Orthorhombic La2AuCu from first principles

The starting structure is a calculated one from the Open Quantum Materials Database.

r2SCAN: meta-GGA DFT (our DFT code), gave the structure
HSE06: hybrid DFT (our DFT code), relaxed for itself
PBEsol: plane-wave DFT (our DFT code), relaxed for itself
PET-MAD-S 1.6: machine-learned potential, relaxed for itself

Computing times, on virtual CPUs of a shared AMD EPYC server
Method | k-points | One run
r2SCAN (our DFT code) | 8×7×5 | 2.5 min on 1 CPU
r2SCAN (VASP) | 8×7×5 | not given
PBEsol (our DFT code) | 8×7×5 | 81 s on 2 CPUs
TM (VASP) | 8×7×5 | not given
r2SCAN+D3(BJ) (our DFT code) | 8×7×5 | 94 s on 1 CPU
HSE06 (our DFT code) | 7×6×4 | 76 s on 6 CPUs
HSEsol (our DFT code) | 7×6×4 | 77 s on 6 CPUs
PET-MAD-S 1.6 | n/a | under 1 s on 1 CPU
One run is the wall time to compute the 8-atom cell from scratch, at fixed geometry with those k-points, plus any analysis of its bands, orbitals and charges, which differs between methods.

HSE06 tends to make a metal's bands too wide and its moments too large, so a GGA is often nearer to measurement. The density of states is a broadened average over interpolated bands, and can be 20% or more from the value at the Fermi level itself.

The crystal is orthorhombic (Pmc21). Its primitive cell in POSCAR format:
La2AuCu
1.0
4.7473 0 0
0 5.7957 0
0 0 7.6664
Cu La Au
2 4 2
Direct
0 0.3714 0.6419
0 0.6286 0.1419
0 0.1305 0.9968
0 0.8695 0.4968
0.5 0.3778 0.3639
0.5 0.6222 0.8639
0.5 0.1224 0.7156
0.5 0.8776 0.2156

Method | Formation energy (eV/atom) | Volume per atom (Å³) | Bulk modulus (GPa) | Density of states at E_F (states/eV per atom)
r2SCAN | −0.527 | 26.37 | n/a | 0.67
HSE06 | −0.517 | 26.85 | n/a | 0.43
PBEsol | −0.456 | 25.20 | n/a | 0.78
PET-MAD-S 1.6 | −0.527 | 26.12 | 58 | n/a

It has no band gap in r2SCAN. It has none in HSE06 or HSEsol either. PBEsol+D3(BJ) in the program GPAW has no result, as it didn't converge within the allowed steps.

At 0 K, PET-MAD-S 1.6 finds no imaginary vibration in a supercell of 64 atoms.